Relaxed structures: PtAg3Zn4

Films of PtAg3Zn4 with (110) faces were cut to different thicknesses. Each has the bulk's composition, and bare surfaces. The in-plane lattice was held at the bulk's, and all atoms relaxed.

PtAg3Zn4 (P4/mmm), relaxed in PBEsol:
{"group": "P4/mmm", "cell": {"a": 2.89, "c": 14.238}, "sites": [["Ag", "1b", 0, 0, 0.5], ["Ag", "2g", 0, 0, 0.2469], ["Pt", "1a", 0, 0, 0], ["Zn", "2h", 0.5, 0.5, 0.1175], ["Zn", "2h", 0.5, 0.5, 0.3737]]}

The (110) surface of PtAg3Zn4 (P4/mmm), 4.1 Å film, relaxed in r2SCAN:
16
Lattice="14.1962 0 0 0 4.1367 0 0 0 15.0429" pbc="T T F"
Zn 1.465 0 6.285
Zn 12.731 0 6.285
Ag 3.16 2.068 6.445
Ag 11.036 2.068 6.445
Pt 0 2.068 6.511
Ag 7.098 2.068 6.559
Zn 5.076 0 6.66
Zn 9.12 0 6.66
Zn 5.076 2.068 8.383
Zn 9.12 2.068 8.383
Pt 0 0 8.532
Ag 7.098 0 8.484
Ag 3.16 0 8.598
Ag 11.036 0 8.598
Zn 1.465 2.068 8.758
Zn 12.731 2.068 8.758

The (110) surface of PtAg3Zn4 (P4/mmm), 4.1 Å film, relaxed in PBEsol:
16
Lattice="14.2372 0 0 0 4.0865 0 0 0 15.0429" pbc="T T F"
Zn 1.491 0 6.299
Zn 12.746 0 6.299
Pt 0 2.043 6.529
Ag 3.191 2.043 6.492
Ag 11.046 2.043 6.492
Zn 5.126 0 6.648
Zn 9.112 0 6.648
Ag 7.119 2.043 6.559
Zn 5.126 2.043 8.395
Zn 9.112 2.043 8.395
Pt 0 0 8.514
Ag 7.119 0 8.484
Ag 3.191 0 8.551
Ag 11.046 0 8.551
Zn 1.491 2.043 8.744
Zn 12.746 2.043 8.744

The (110) surface of PtAg3Zn4 (P4/mmm), 6.1 Å film, relaxed in r2SCAN:
24
Lattice="14.1962 0 0 0 4.1367 0 0 0 17.0859" pbc="T T F"
Zn 1.44 0 6.215
Zn 12.756 0 6.215
Pt 0 2.068 6.506
Ag 3.266 2.068 6.467
Ag 10.93 2.068 6.467
Ag 7.098 2.068 6.631
Zn 5.136 0 6.677
Zn 9.06 0 6.677
Pt 0 0 8.543
Ag 3.19 0 8.543
Ag 7.098 0 8.543
Ag 11.007 0 8.543
Zn 1.542 2.068 8.543
Zn 5.093 2.068 8.543
Zn 9.103 2.068 8.543
Zn 12.655 2.068 8.543
Zn 5.136 0 10.409
Zn 9.06 0 10.409
Ag 7.098 2.068 10.455
Pt 0 2.068 10.58
Ag 3.266 2.068 10.618
Ag 10.93 2.068 10.618
Zn 1.44 0 10.871
Zn 12.756 0 10.871

The (110) surface of PtAg3Zn4 (P4/mmm), 6.1 Å film, relaxed in PBEsol:
24
Lattice="14.2372 0 0 0 4.0865 0 0 0 17.0859" pbc="T T F"
Zn 1.49 0 6.259
Zn 12.748 0 6.259
Pt 0 2.043 6.536
Ag 3.303 2.043 6.496
Ag 10.934 2.043 6.496
Zn 5.182 0 6.644
Zn 9.055 0 6.644
Ag 7.119 2.043 6.632
Pt 0 0 8.543
Ag 3.251 0 8.543
Ag 7.119 0 8.543
Ag 10.986 0 8.543
Zn 1.578 2.043 8.543
Zn 5.141 2.043 8.543
Zn 9.096 2.043 8.543
Zn 12.659 2.043 8.543
Zn 5.182 0 10.442
Zn 9.055 0 10.442
Pt 0 2.043 10.55
Ag 7.119 2.043 10.454
Ag 3.303 2.043 10.59
Ag 10.934 2.043 10.59
Zn 1.49 0 10.827
Zn 12.748 0 10.827

The (110) surface of PtAg3Zn4 (P4/mmm), 8.2 Å film, relaxed in r2SCAN:
32
Lattice="14.1962 0 0 0 4.1367 0 0 0 19.1288" pbc="T T F"
Zn 1.486 0 6.265
Zn 12.71 0 6.265
Pt 0 2.068 6.498
Ag 3.353 2.068 6.469
Ag 10.844 2.068 6.469
Zn 5.237 0 6.615
Zn 8.959 0 6.615
Ag 7.098 2.068 6.583
Ag 3.329 0 8.539
Ag 10.867 0 8.539
Zn 1.582 2.068 8.487
Zn 5.185 2.068 8.515
Zn 9.011 2.068 8.515
Zn 12.614 2.068 8.487
Pt 0 0 8.57
Ag 7.098 0 8.61
Ag 7.098 2.068 10.519
Zn 1.582 0 10.642
Zn 5.185 0 10.614
Zn 9.011 0 10.614
Zn 12.614 0 10.642
Pt 0 2.068 10.559
Ag 3.329 2.068 10.59
Ag 10.867 2.068 10.59
Ag 7.098 0 12.546
Zn 5.237 2.068 12.514
Zn 8.959 2.068 12.514
Pt 0 0 12.631
Ag 3.353 0 12.66
Ag 10.844 0 12.66
Zn 1.486 2.068 12.863
Zn 12.71 2.068 12.863

The (110) surface of PtAg3Zn4 (P4/mmm), 8.2 Å film, relaxed in PBEsol:
32
Lattice="14.2372 0 0 0 4.0865 0 0 0 19.1288" pbc="T T F"
Zn 1.541 0 6.36
Zn 12.696 0 6.36
Ag 3.414 2.043 6.522
Ag 10.824 2.043 6.522
Zn 5.277 0 6.602
Zn 8.961 0 6.602
Pt 0 2.043 6.575
Ag 7.119 2.043 6.582
Zn 1.637 2.043 8.52
Zn 5.249 2.043 8.526
Zn 8.988 2.043 8.526
Zn 12.6 2.043 8.52
Pt 0 0 8.586
Ag 3.409 0 8.556
Ag 7.119 0 8.604
Ag 10.828 0 8.556
Pt 0 2.043 10.542
Ag 7.119 2.043 10.525
Zn 1.637 0 10.609
Zn 5.249 0 10.603
Zn 8.988 0 10.603
Zn 12.6 0 10.609
Ag 3.409 2.043 10.573
Ag 10.828 2.043 10.573
Ag 7.119 0 12.547
Zn 5.277 2.043 12.527
Zn 8.961 2.043 12.527
Pt 0 0 12.553
Ag 3.414 0 12.607
Ag 10.824 0 12.607
Zn 1.541 2.043 12.768
Zn 12.696 2.043 12.768

The (110) surface of PtAg3Zn4 (P4/mmm), 10.2 Å film, relaxed in r2SCAN:
40
Lattice="14.1962 0 0 0 4.1367 0 0 0 21.1718" pbc="T T F"
Zn 1.465 0 6.252
Zn 12.731 0 6.252
Ag 3.288 2.068 6.418
Ag 10.908 2.068 6.418
Pt 0 2.068 6.549
Ag 7.098 2.068 6.52
Zn 5.231 0 6.555
Zn 8.965 0 6.555
Ag 3.405 0 8.51
Ag 10.791 0 8.51
Zn 1.614 2.068 8.516
Zn 5.21 2.068 8.466
Zn 8.986 2.068 8.466
Zn 12.582 2.068 8.516
Pt 0 0 8.615
Ag 7.098 0 8.59
Zn 1.664 0 10.586
Zn 5.249 0 10.586
Zn 8.947 0 10.586
Zn 12.532 0 10.586
Pt 0 2.068 10.586
Ag 3.454 2.068 10.586
Ag 7.098 2.068 10.586
Ag 10.742 2.068 10.586
Pt 0 0 12.557
Ag 7.098 0 12.581
Ag 3.405 0 12.662
Ag 10.791 0 12.662
Zn 1.614 2.068 12.655
Zn 5.21 2.068 12.706
Zn 8.986 2.068 12.706
Zn 12.582 2.068 12.655
Zn 5.231 0 14.617
Zn 8.965 0 14.617
Pt 0 2.068 14.623
Ag 7.098 2.068 14.652
Ag 3.288 2.068 14.754
Ag 10.908 2.068 14.754
Zn 1.465 0 14.92
Zn 12.731 0 14.92

The (110) surface of PtAg3Zn4 (P4/mmm), 10.2 Å film, relaxed in PBEsol:
40
Lattice="14.2372 0 0 0 4.0865 0 0 0 21.1718" pbc="T T F"
Zn 1.522 0 6.341
Zn 12.715 0 6.341
Ag 3.352 2.043 6.481
Ag 7.119 2.043 6.548
Ag 10.885 2.043 6.481
Zn 5.253 0 6.571
Zn 8.984 0 6.571
Pt 0 2.043 6.603
Ag 3.439 0 8.541
Ag 10.798 0 8.541
Zn 1.646 2.043 8.541
Zn 5.251 2.043 8.495
Zn 8.987 2.043 8.495
Zn 12.591 2.043 8.541
Pt 0 0 8.632
Ag 7.119 0 8.596
Zn 1.689 0 10.586
Zn 5.282 0 10.586
Zn 8.955 0 10.586
Zn 12.548 0 10.586
Pt 0 2.043 10.586
Ag 3.481 2.043 10.586
Ag 7.119 2.043 10.586
Ag 10.756 2.043 10.586
Pt 0 0 12.539
Ag 3.439 0 12.63
Ag 7.119 0 12.576
Ag 10.798 0 12.63
Zn 1.646 2.043 12.631
Zn 12.591 2.043 12.631
Zn 5.251 2.043 12.676
Zn 8.987 2.043 12.676
Zn 5.253 0 14.601
Zn 8.984 0 14.601
Pt 0 2.043 14.568
Ag 7.119 2.043 14.624
Ag 3.352 2.043 14.691
Ag 10.885 2.043 14.691
Zn 1.522 0 14.83
Zn 12.715 0 14.83
